Tetragonal Cu2RhPt from first principles

Cu2RhPt was derived from Ru2RhPt (I4/mmm; itself made from Rh by substitution) by replacing Ru by Cu.

How was it computed?
The geometry is from PBEsol (our DFT code, 420 eV cutoff) under symmetry constraints. Values from the machine-learned potential SevenNet-l3i5 follow a separate relaxation.

Computing times, on virtual CPUs of a shared Intel Xeon (Granite Rapids) server
Method | k-points | One run
PBEsol (our DFT code) | 14×14×14 | 83 s on 1 CPU
r2SCAN (our DFT code) | 14×14×14 | 2 min on 1 CPU
SevenNet-l3i5 | n/a | under 1 s on 1 CPU
One run is the wall time to compute the 4-atom cell from scratch, at fixed geometry with those k-points, plus any analysis of its bands, orbitals and charges, which differs between methods.

The plasma energy is the unscreened one, from the bands' slopes on the Fermi surface, which was sampled on a fine grid of its own, and not on the k-mesh. It is not the plasmon's energy, which is shifted by transitions between bands. Among metals that have been measured, Drude fits to optical data mostly come within 10% of such values for simple and noble metals. They are up to about 40% lower for transition metals and their compounds, and lower still for strongly correlated ones. The mean over directions is a root mean square. Spin-orbit coupling can matter with Pt: in tests on metals with 5d elements, it lowered the plasma energy by 5% typically and 17% at most. The product ρλ of resistivity and mean free path follows from the Fermi surface alone, which was sampled on a fine grid of its own, and not on the k-mesh. It assumes one mean free path λ for all electrons, and gives neither ρ nor λ by itself. The smaller it is, the less resistivity a thin film's or wire's surfaces add. As a guide to real films it is rough: among metals that have been measured, fits to resistivity against thickness match it for some, and are larger for most, at times tenfold. The mean over directions is a harmonic one. Spin-orbit coupling can matter with Pt: in tests on W and Pt, it raised ρλ by 10 to 25%.

Where are the atoms?
data_Cu2RhPt
_symmetry_space_group_name_H-M 'I4/mmm'
_symmetry_Int_Tables_number 139
_cell_length_a 3.822
_cell_length_b 3.822
_cell_length_c 7.082
_cell_angle_alpha 90
_cell_angle_beta 90
_cell_angle_gamma 90
loop_
_atom_site_label
_atom_site_fract_x
_atom_site_fract_y
_atom_site_fract_z
Cu1 0 0.5 0.25
Rh1 0 0 0.5
Pt1 0 0 0

What does the calculation predict?
Method | Formation energy (eV/atom) | Volume per atom (Å³) | Drude plasma energy (mean over directions), in eV | Resistivity times mean free path, ρλ (mean over directions), in 10⁻¹⁶ Ω m²
PBEsol | 0.031 | 12.93 | 5.53 | 5.78
SevenNet-l3i5 | −0.045 | 13.48 | n/a | n/a

It has no band gap in PBEsol, and the states at the Fermi level are mainly Rh d, Cu d and Pt d.

What is known of its stability?
At 0 K, PBEsol in the program VASP finds no imaginary vibration at the zone centre, though SevenNet-l3i5 finds it unstable, with imaginary vibration in a supercell of 32 atoms (down to 36i cm⁻¹). In PBEsol it is unstable against its elements.